Relaxed structures: InN

Hydrostatic pressure was applied to InN. The atoms and the lattice relaxed at each pressure.

InN (P63mc), relaxed in PBE (SIESTA):
{"group": "P6_3mc", "cell": {"a": 3.615, "c": 5.838}, "sites": [["In", "2b", "1/3", "2/3", 0.0004], ["N", "2b", "1/3", "2/3", 0.3796]]}

InN (P63mc), at 1.5 GPa, relaxed in PBEsol (Quantum ESPRESSO):
{"group": "P6_3mc", "cell": {"a": 3.519, "c": 5.682}, "sites": [["In", "2b", "1/3", "2/3", 0.0005], ["N", "2b", "1/3", "2/3", 0.3795]]}

InN (P63mc), at 1.5 GPa, relaxed in AM05 (ABINIT):
{"group": "P6_3mc", "cell": {"a": 3.53, "c": 5.701}, "sites": [["In", "2b", "1/3", "2/3", 0.0005], ["N", "2b", "1/3", "2/3", 0.3795]]}

InN (P63mc), at 1.5 GPa, relaxed in TPSS (VASP):
{"group": "P6_3mc", "cell": {"a": 3.567, "c": 5.743}, "sites": [["In", "2b", "1/3", "2/3", 0.0001], ["N", "2b", "1/3", "2/3", 0.3799]]}

InN (P63mc), at 1.5 GPa, relaxed in PBE (SIESTA):
{"group": "P6_3mc", "cell": {"a": 3.6, "c": 5.813}, "sites": [["In", "2b", "1/3", "2/3", 0.0003], ["N", "2b", "1/3", "2/3", 0.3797]]}

InN (P63mc), at 3 GPa, relaxed in PBEsol (Quantum ESPRESSO):
{"group": "P6_3mc", "cell": {"a": 3.507, "c": 5.661}, "sites": [["In", "2b", "1/3", "2/3", 0.0005], ["N", "2b", "1/3", "2/3", 0.3795]]}

InN (P63mc), at 3 GPa, relaxed in AM05 (ABINIT):
{"group": "P6_3mc", "cell": {"a": 3.518, "c": 5.68}, "sites": [["In", "2b", "1/3", "2/3", 0.0005], ["N", "2b", "1/3", "2/3", 0.3795]]}

InN (P63mc), at 3 GPa, relaxed in TPSS (VASP):
{"group": "P6_3mc", "cell": {"a": 3.554, "c": 5.72}, "sites": [["In", "2b", "1/3", "2/3", 0.0001], ["N", "2b", "1/3", "2/3", 0.38]]}

InN (P63mc), at 3 GPa, relaxed in PBE (SIESTA):
{"group": "P6_3mc", "cell": {"a": 3.586, "c": 5.788}, "sites": [["In", "2b", "1/3", "2/3", 0.0003], ["N", "2b", "1/3", "2/3", 0.3797]]}

InN (P63mc), at 4.5 GPa, relaxed in PBEsol (Quantum ESPRESSO):
{"group": "P6_3mc", "cell": {"a": 3.496, "c": 5.642}, "sites": [["In", "2b", "1/3", "2/3", 0.0004], ["N", "2b", "1/3", "2/3", 0.3796]]}

InN (P63mc), at 4.5 GPa, relaxed in AM05 (ABINIT):
{"group": "P6_3mc", "cell": {"a": 3.507, "c": 5.66}, "sites": [["In", "2b", "1/3", "2/3", 0.0004], ["N", "2b", "1/3", "2/3", 0.3796]]}

InN (P63mc), at 4.5 GPa, relaxed in TPSS (VASP):
{"group": "P6_3mc", "cell": {"a": 3.543, "c": 5.699}, "sites": [["In", "2b", "1/3", "2/3", 0], ["N", "2b", "1/3", "2/3", 0.38]]}

InN (P63mc), at 4.5 GPa, relaxed in PBE (SIESTA):
{"group": "P6_3mc", "cell": {"a": 3.572, "c": 5.763}, "sites": [["In", "2b", "1/3", "2/3", 0.0002], ["N", "2b", "1/3", "2/3", 0.3798]]}
